NbMo2Pt (Ama2)

This crystal was derived from TiMo2Pt (Ama2; itself made from Mo3Pt by substitution) by replacing Ti by Nb.

Method
r2SCAN: meta-GGA DFT (our DFT code), gave the structure
HSE06: hybrid DFT (our DFT code), at the r2SCAN geometry
PBEsol: plane-wave DFT (our DFT code), relaxed for itself
PET-MAD-S 1.6: machine-learned potential, relaxed for itself

Computing times, on virtual CPUs of a shared Intel Xeon server
Method | k-points | One run
r2SCAN (our DFT code) | 7×7×7 | 2.2 min on 1 CPU
r2SCAN (GPAW) | 7×7×7 | not given
PBEsol (our DFT code) | 7×7×7 | 2 min on 1 CPU
OFR2 (VASP) | 7×7×7 | not given
HSE06 (our DFT code) | 6×6×6 | 2.7 min on 4 CPUs
PET-MAD-S 1.6 | n/a | under 1 s on 1 CPU
One run is the wall time to compute the 8-atom cell from scratch, at fixed geometry with those k-points, plus any analysis of its bands, orbitals and charges, which differs between methods.

HSE06 tends to make a metal's bands too wide and its moments too large, so a GGA is often nearer to measurement. The density of states is a broadened average over interpolated bands, and can be 20% or more from the value at the Fermi level itself.

Structure
data_NbMo2Pt
_symmetry_space_group_name_H-M 'Ama2'
_symmetry_Int_Tables_number 40
_cell_length_a 5.024
_cell_length_b 7.161
_cell_length_c 7.154
_cell_angle_alpha 90
_cell_angle_beta 90
_cell_angle_gamma 90
loop_
_atom_site_label
_atom_site_fract_x
_atom_site_fract_y
_atom_site_fract_z
Nb1 0.25 0.3693 0.3793
Mo1 0.25 0.1185 0.1286
Mo2 0 0 0.4901
Pt1 0.25 0.24 0.752

Stability
At 0 K, PBEsol finds an imaginary vibration in a supercell of 64 atoms, which may only come from too few k-points.

Properties
Property | r2SCAN | HSE06 | PBEsol | PET-MAD-S 1.6
Formation energy (eV/atom) | −0.235 | n/a | −0.232 | −0.248
Volume per atom (Å³) | 16.09 | n/a | 15.78 | 16.06
Bulk modulus (GPa) | n/a | n/a | 262 | 207
Density of states at E_F (states/eV per atom) | 1.09 | 0.74 | 1.19 | n/a
Shear modulus (GPa) | n/a | n/a | 97 | 73
Debye temperature from elasticity (K) | n/a | n/a | 369 | 321
Highest phonon at Γ (cm⁻¹) | n/a | n/a | 295 | 252

It has no band gap in r2SCAN. It has none in HSE06 either.